La12CoAuIn4 (P-62m)

This crystal was modelled from La6PdIn2 (P-62m) by replacing 50% of the Pd by Au in an ordered pattern, then replacing Pd by Co.

r2SCAN: meta-GGA DFT, gave the structure
HSE06: hybrid DFT, relaxed for itself
PBEsol: plane-wave DFT, relaxed for itself
PET-OMat-S: machine-learned potential, relaxed for itself

Computing times, on virtual CPUs of a shared AMD EPYC server
Method | k-points | One run
r2SCAN | 4×4×4 | 96 s on 2 CPUs
PBEsol | 4×4×4 | 2.1 min on 1 CPU
r2SCAN+rVV10 | 4×4×4 | 66 s on 2 CPUs
HSE06 | 4×4×4 | 94 s on 12 CPUs
PET-OMat-S | n/a | under 1 s on 1 CPU
One run is the wall time to compute the 18-atom cell from scratch, at fixed geometry with those k-points, plus any analysis of its bands, orbitals and charges, which differs between methods.

A machine-learned potential finds that this structure, once disturbed, distorts and gains at least 6 meV per atom. The properties listed below are for a state with no moment on Co. HSE06 tends to make a metal's bands too wide and its moments too large, so a GGA is often nearer to measurement. The density of states is a broadened average over interpolated bands, and can be 20% or more from the value at the Fermi level itself.

Property | r2SCAN | HSE06 | PBEsol | PET-OMat-S
Formation energy (eV/atom) | −0.417 | −0.373 | −0.366 | −0.368
Volume per atom (Å³) | 31.54 | 31.88 | 29.66 | 31.90
Bulk modulus (GPa) | n/a | n/a | n/a | 37
Density of states within 0.4 eV of E_F (states/eV per atom) | 1.11 | 0.95 | 1.13 | n/a
Highest phonon at Γ (cm⁻¹) | n/a | n/a | 136 | 134

It has no band gap in r2SCAN, and the states at the Fermi level are mainly La d. It has none in HSE06 either.

At 0 K, PBEsol finds it unstable, with imaginary vibration at the zone centre (down to 29i cm⁻¹).

data_La12CoAuIn4
_symmetry_space_group_name_H-M 'P-62m'
_symmetry_Int_Tables_number 189
_cell_length_a 9.004
_cell_length_b 9.004
_cell_length_c 8.086
_cell_angle_alpha 90
_cell_angle_beta 90
_cell_angle_gamma 120
loop_
_atom_site_label
_atom_site_fract_x
_atom_site_fract_y
_atom_site_fract_z
Au1 0 0 0
Co1 0 0 0.5
In1 0.3333 0.6667 0.2416
La1 0 0.3937 0
La2 0 0.4077 0.5
La3 0 0.7624 0.28